Relaxed structures: Ba2Ag2Sn

The outermost plane of Ag on both faces of a (010) film of Ba2Ag2Sn was replaced by Cu, Zn or Au. The film has 40 atoms in its cell. They relaxed, at the in-plane lattice that an earlier step gave it.

A (010) film of Ba2Ag2Sn, about 13 Å thick (on the ordered crystal's own axes), relaxed in PBEsol:
40
Lattice="9.0222 0.0007 0 -2.711 10.3863 0 0 0 24.3816" pbc="T T F"
Sn 2.256 0 6.641
Ba 2.151 3.372 6.554
Ba -0.351 7.014 6.554
Ag 8.702 0.928 6.942
Ag 2.12 9.459 6.942
Ba 6.756 3.522 8.288
Ba 4.066 6.865 8.288
Ag 4.106 1.444 8.355
Ag -2.306 8.943 8.355
Sn 6.767 0.001 8.685
Sn 0.9 5.193 9.477
Ag 3.589 3.857 9.661
Ag 7.234 6.531 9.661
Ba 0.987 1.542 9.847
Ba 0.813 8.844 9.847
Ag -0.939 3.786 11.372
Ag 2.739 6.6 11.372
Sn 5.411 5.194 11.486
Ba 5.429 1.573 11.603
Ba 5.394 8.814 11.603
Ba 2.238 3.621 12.779
Ba -0.438 6.766 12.779
Sn 2.256 0 12.895
Ag 8.606 1.408 13.009
Ag 2.216 8.98 13.009
Ba 6.68 3.652 14.534
Ba 4.143 6.736 14.534
Ag 4.078 1.337 14.721
Ag -2.278 9.049 14.721
Sn 6.767 0.001 14.905
Sn 0.9 5.193 15.696
Ag 3.561 3.75 16.026
Ag 7.261 6.637 16.026
Ba 0.91 1.672 16.093
Ba 0.89 8.715 16.093
Ag -1.036 4.266 17.439
Ag 2.836 6.121 17.439
Sn 5.411 5.194 17.74
Ba 5.516 1.822 17.828
Ba 5.307 8.566 17.828

A (010) film of Ba2Ag2Sn, about 13 Å thick (on the ordered crystal's own axes), relaxed in r2SCAN:
40
Lattice="9.0222 0.0007 0 -2.711 10.3863 0 0 0 24.3816" pbc="T T F"
Ba 2.2 3.383 6.347
Ba -0.399 7.004 6.347
Sn 2.256 0 6.471
Ag 8.672 0.871 6.786
Ag 2.15 9.516 6.786
Ba 6.761 3.525 8.162
Ba 4.061 6.862 8.162
Ag 4.093 1.467 8.256
Ag -2.293 8.92 8.256
Sn 6.767 0.001 8.623
Sn 0.9 5.193 9.35
Ag 3.592 3.871 9.609
Ag 7.231 6.516 9.609
Ba 0.98 1.542 9.752
Ba 0.82 8.845 9.752
Ag -0.948 3.784 11.346
Ag 2.748 6.602 11.346
Sn 5.411 5.194 11.505
Ba 5.44 1.569 11.583
Ba 5.382 8.818 11.583
Ba 2.226 3.625 12.798
Ba -0.426 6.762 12.798
Sn 2.256 0 12.877
Ag 8.614 1.409 13.035
Ag 2.208 8.978 13.035
Ba 6.687 3.652 14.63
Ba 4.136 6.735 14.63
Ag 4.075 1.323 14.772
Ag -2.275 9.064 14.772
Sn 6.767 0.001 15.031
Sn 0.9 5.193 15.759
Ag 3.574 3.727 16.126
Ag 7.248 6.66 16.126
Ba 0.905 1.668 16.219
Ba 0.895 8.718 16.219
Ag -1.005 4.323 17.596
Ag 2.805 6.064 17.596
Sn 5.411 5.194 17.91
Ba 5.467 1.811 18.035
Ba 5.355 8.576 18.035

A (010) film of Ba2Ag2Sn, about 13 Å thick (on the ordered crystal's own axes), with Cu for the outermost Ag, relaxed in PBEsol:
40
Lattice="9.0222 0.0007 0 -2.711 10.3863 0 0 0 24.227" pbc="T T F"
Ba 2.059 3.331 6.509
Ba -0.259 7.056 6.509
Sn 2.256 0 6.617
Cu -0.17 0.802 7.125
Cu 1.97 9.584 7.125
Ba 6.781 3.496 8.15
Ba 4.041 6.892 8.15
Ag 4.111 1.484 8.283
Ag -2.311 8.903 8.283
Sn 6.767 0.001 8.482
Sn 0.9 5.193 9.411
Ag 3.587 3.887 9.584
Ag 7.235 6.501 9.584
Ba 0.989 1.547 9.811
Ba 0.811 8.84 9.811
Ag -0.946 3.799 11.278
Ag 2.746 6.587 11.278
Sn 5.411 5.194 11.394
Ba 5.436 1.574 11.495
Ba 5.386 8.813 11.495
Ba 2.23 3.619 12.732
Ba -0.43 6.767 12.732
Sn 2.256 0 12.833
Ag 8.612 1.394 12.949
Ag 2.21 8.993 12.949
Ba 6.678 3.647 14.416
Ba 4.145 6.74 14.416
Ag 4.08 1.307 14.643
Ag -2.28 9.079 14.643
Sn 6.767 0.001 14.816
Sn 0.9 5.193 15.745
Ag 3.556 3.71 15.944
Ag 7.266 6.677 15.944
Ba 0.886 1.698 16.077
Ba 0.915 8.689 16.077
Cu 7.837 4.392 17.102
Cu 2.986 5.996 17.102
Sn 5.411 5.194 17.61
Ba 5.608 1.863 17.718
Ba 5.214 8.524 17.718

A (010) film of Ba2Ag2Sn, about 13 Å thick (on the ordered crystal's own axes), with Cu for the outermost Ag, relaxed in r2SCAN:
40
Lattice="9.0222 0.0007 0 -2.711 10.3863 0 0 0 24.227" pbc="T T F"
Ba 2.115 3.345 6.303
Ba -0.315 7.042 6.303
Sn 2.256 0 6.465
Cu -0.181 0.727 6.99
Cu 1.981 9.66 6.99
Ba 6.783 3.498 7.998
Ba 4.039 6.889 7.998
Ag 4.093 1.521 8.202
Ag -2.293 8.866 8.202
Sn 6.767 0.001 8.406
Sn 0.9 5.193 9.277
Ag 3.592 3.918 9.543
Ag 7.23 6.47 9.543
Ba 0.973 1.547 9.719
Ba 0.827 8.84 9.719
Ag -0.953 3.811 11.247
Ag 2.753 6.576 11.247
Sn 5.411 5.194 11.425
Ba 5.453 1.577 11.469
Ba 5.369 8.81 11.469
Sn 2.256 0 12.802
Ba 2.214 3.617 12.758
Ba -0.414 6.77 12.758
Ag 8.619 1.383 12.98
Ag 2.203 9.004 12.98
Ba 6.694 3.647 14.508
Ba 4.128 6.74 14.508
Ag 4.075 1.276 14.684
Ag -2.275 9.11 14.684
Sn 6.767 0.001 14.95
Sn 0.9 5.193 15.821
Ag 3.574 3.673 16.025
Ag 7.249 6.714 16.025
Ba 0.884 1.696 16.229
Ba 0.916 8.691 16.229
Cu 7.847 4.467 17.237
Cu 2.975 5.92 17.237
Sn 5.411 5.194 17.762
Ba 5.552 1.849 17.924
Ba 5.27 8.539 17.924

A (010) film of Ba2Ag2Sn, about 13 Å thick (on the ordered crystal's own axes), with Zn for the outermost Ag, relaxed in PBEsol:
40
Lattice="9.0222 0.0007 0 -2.711 10.3863 0 0 0 24.227" pbc="T T F"
Ba 2.134 3.366 6.484
Ba -0.334 7.021 6.484
Sn 2.256 0 6.555
Zn 8.737 0.997 6.968
Zn 2.086 9.391 6.968
Ag 4.147 1.41 8.22
Ba 6.766 3.538 8.225
Ba 4.056 6.849 8.225
Ag 6.676 8.977 8.22
Sn 6.767 0.001 8.605
Sn 0.9 5.193 9.423
Ag 3.6 3.825 9.564
Ag 7.222 6.563 9.564
Ba 1.036 1.562 9.811
Ba 0.764 8.824 9.811
Ag -0.948 3.78 11.29
Ag 2.748 6.607 11.29
Sn 5.411 5.194 11.404
Ba 5.425 1.549 11.504
Ba 5.397 8.838 11.504
Ba 2.242 3.645 12.723
Ba -0.442 6.742 12.723
Sn 2.256 0 12.823
Ag 8.615 1.414 12.937
Ag 2.208 8.973 12.937
Ba 6.63 3.632 14.416
Ba 4.192 6.756 14.416
Ag 4.067 1.369 14.663
Ag -2.267 9.017 14.663
Sn 6.767 0.001 14.804
Sn 0.9 5.193 15.622
Ba 0.901 1.656 16.002
Ag 3.52 3.783 16.007
Ag -1.72 6.603 16.007
Ba 0.899 8.731 16.002
Zn -1.07 4.197 17.259
Zn 2.87 6.189 17.259
Ba 5.533 1.828 17.743
Sn 5.411 5.194 17.672
Ba 5.29 8.559 17.743

A (010) film of Ba2Ag2Sn, about 13 Å thick (on the ordered crystal's own axes), with Zn for the outermost Ag, relaxed in r2SCAN:
40
Lattice="9.0222 0.0007 0 -2.711 10.3863 0 0 0 24.227" pbc="T T F"
Ba 2.17 3.377 6.278
Ba -0.37 7.009 6.278
Sn 2.256 0 6.402
Zn 8.732 0.99 6.815
Zn 2.091 9.397 6.815
Ag 4.146 1.426 8.104
Ba 6.779 3.554 8.097
Ba 4.043 6.833 8.097
Ag 6.676 8.962 8.104
Sn 6.767 0.001 8.499
Sn 0.9 5.193 9.325
Ag 3.604 3.824 9.508
Ag 7.218 6.563 9.508
Ba 1.022 1.564 9.717
Ba 0.778 8.823 9.717
Ag -0.953 3.781 11.265
Ag 2.753 6.606 11.265
Sn 5.411 5.194 11.425
Ba 5.44 1.546 11.475
Ba 5.382 8.842 11.475
Sn 2.256 0 12.802
Ba 2.227 3.648 12.752
Ba -0.427 6.739 12.752
Ag 8.62 1.413 12.962
Ag 2.202 8.974 12.962
Ba 6.645 3.63 14.51
Ba 4.177 6.757 14.51
Ag 4.063 1.37 14.719
Ag -2.263 9.017 14.719
Sn 6.767 0.001 14.902
Sn 0.9 5.193 15.728
Ba 0.887 1.64 16.13
Ag 3.521 3.768 16.123
Ag -1.721 6.619 16.123
Ba 0.913 8.747 16.13
Zn -1.065 4.204 17.412
Zn 2.865 6.183 17.412
Sn 5.411 5.194 17.825
Ba 5.496 1.816 17.95
Ba 5.326 8.571 17.95

A (010) film of Ba2Ag2Sn, about 13 Å thick (on the ordered crystal's own axes), with Au for the outermost Ag, relaxed in PBEsol:
40
Lattice="9.0222 0.0007 0 -2.711 10.3863 0 0 0 24.227" pbc="T T F"
Sn 2.256 0 6.54
Ba 2.066 3.345 6.469
Ba -0.266 7.042 6.469
Au -0.243 1.136 7.015
Au 2.043 9.25 7.015
Ag 4.131 1.427 8.217
Ba 6.79 3.514 8.163
Ba 4.032 6.873 8.163
Ag -2.331 8.96 8.217
Sn 6.767 0.001 8.561
Sn 0.9 5.193 9.437
Ag 3.599 3.843 9.549
Ag 7.223 6.544 9.549
Ba 1.029 1.561 9.81
Ba 0.771 8.826 9.81
Ag -0.942 3.778 11.288
Ag 2.742 6.609 11.288
Sn 5.411 5.194 11.365
Ba 5.418 1.555 11.501
Ba 5.405 8.832 11.501
Ba 2.249 3.639 12.726
Ba -0.449 6.748 12.726
Sn 2.256 0 12.862
Ag 8.608 1.416 12.939
Ag 2.214 8.971 12.939
Ba 6.638 3.633 14.418
Ba 4.184 6.754 14.418
Ag 4.068 1.351 14.678
Ag -2.268 9.036 14.678
Sn 6.767 0.001 14.79
Sn 0.9 5.193 15.666
Ag 3.536 3.767 16.01
Ag 7.286 6.62 16.01
Ba 0.876 1.68 16.064
Ba 0.924 8.707 16.064
Au 7.91 4.057 17.212
Au 2.912 6.33 17.212
Sn 5.411 5.194 17.688
Ba 5.601 1.849 17.758
Ba 5.221 8.538 17.758

A (010) film of Ba2Ag2Sn, about 13 Å thick (on the ordered crystal's own axes), with Au for the outermost Ag, relaxed in r2SCAN:
40
Lattice="9.0222 0.0007 0 -2.711 10.3863 0 0 0 24.227" pbc="T T F"
Sn 2.256 0 6.342
Ba 2.082 3.35 6.273
Ba -0.282 7.036 6.273
Au -0.256 1.114 6.876
Au 2.056 9.272 6.876
Ba 6.787 3.513 8.034
Ba 4.035 6.874 8.034
Ag 4.111 1.444 8.101
Ag -2.311 8.942 8.101
Sn 6.767 0.001 8.503
Sn 0.9 5.193 9.328
Ag 3.604 3.853 9.492
Ag 7.218 6.534 9.492
Ba 1.016 1.556 9.718
Ba 0.784 8.831 9.718
Ag -0.948 3.778 11.26
Ag 2.748 6.609 11.26
Sn 5.411 5.194 11.378
Ba 5.43 1.554 11.484
Ba 5.392 8.833 11.484
Ba 2.236 3.64 12.743
Ba -0.436 6.747 12.743
Sn 2.256 0 12.849
Ag 8.615 1.416 12.967
Ag 2.208 8.971 12.967
Ba 6.651 3.638 14.509
Ba 4.172 6.749 14.509
Ag 4.063 1.341 14.735
Ag -2.262 9.046 14.735
Sn 6.767 0.001 14.899
Sn 0.9 5.193 15.724
Ag 3.556 3.749 16.126
Ag 7.266 6.638 16.126
Ba 0.879 1.68 16.193
Ba 0.921 8.706 16.193
Au 7.922 4.079 17.351
Au 2.9 6.308 17.351
Sn 5.411 5.194 17.885
Ba 5.584 1.843 17.954
Ba 5.238 8.544 17.954
